Tetragonal Zn4SSe2Te from first principles

Zn4SSe2Te was derived from Cd4SSe2Te (P-4m2; itself made from CdSe by substitution) by replacing Cd by Zn.

Structure relaxed by r2SCAN in our DFT code. Also run on that structure: the hybrid HSE06 (VASP).

Computing times, on virtual CPUs of a shared AMD EPYC server
Method | k-points | One run
r2SCAN (our DFT code) | 6×6×2 | 45 s on 1 CPU
r2SCAN+D4 (our DFT code) | 6×6×2 | 27 s on 1 CPU
rMGGAC (VASP) | 6×6×2 | not given
HSE06 (VASP) | 4×4×1 | not given
MN12-SX (VASP) | 4×4×1 | not given
One run is the wall time to compute the 8-atom cell from scratch, at fixed geometry with those k-points, plus any analysis of its bands, orbitals and charges, which differs between methods.

Spin-orbit coupling is left out of the properties listed below, though the crystal holds Te. The formation energy's elemental references include the S8 molecule. For the thermal conductivity, force constants were fitted to randomly displaced supercells, with k-meshes of their own, for the phonons' Boltzmann equation with three-phonon, four-phonon and isotope scattering. The crystal is perfect, ordered and at its 0 K volume, and conduction and scattering by electrons are left out. With r2SCAN or PBEsol, half of about 90 measured crystals came within a fifth and nine in ten within a factor of 2, not counting the softest and most anharmonic, for which no value is given. A random alloy can conduct several times less than an ordered one, and tens of times less if its masses differ widely. A learned potential lacks long-range dipole forces, and is typically 10 to 25% from DFT.

The crystal is tetragonal (P-4m2). Its primitive cell in extended XYZ format, in Å:
8
Lattice="4.0515 0 0 0 4.0515 0 0 0 11.3403" pbc="T T T"
S 0 0 5.67
Se 2.026 2.026 3.026
Se 2.026 2.026 8.314
Zn 2.026 0 6.917
Zn 0 2.026 4.423
Zn 2.026 0 1.625
Zn 0 2.026 9.715
Te 0 0 0

At 0 K, r2SCAN finds no imaginary vibration at the zone centre.

Property | Method and value
Band gap (eV) | r2SCAN gives 1.65, HSE06 gives 2.16
Formation energy (eV/atom) | r2SCAN gives −0.784
Volume per atom (Å³) | r2SCAN gives 23.27
Mean lattice thermal conductivity at 300 K (W/(m K)) | r2SCAN gives 11.2

In r2SCAN the gap is direct; the valence edge is mainly Te p and Se p; the conduction edge is mainly Zn s. WC in the program GPAW disagrees on the band gap, giving 0.98 eV. Local-orbital PBEsol+D3 in the program GPAW disagrees on the band gap, giving 1.05 eV.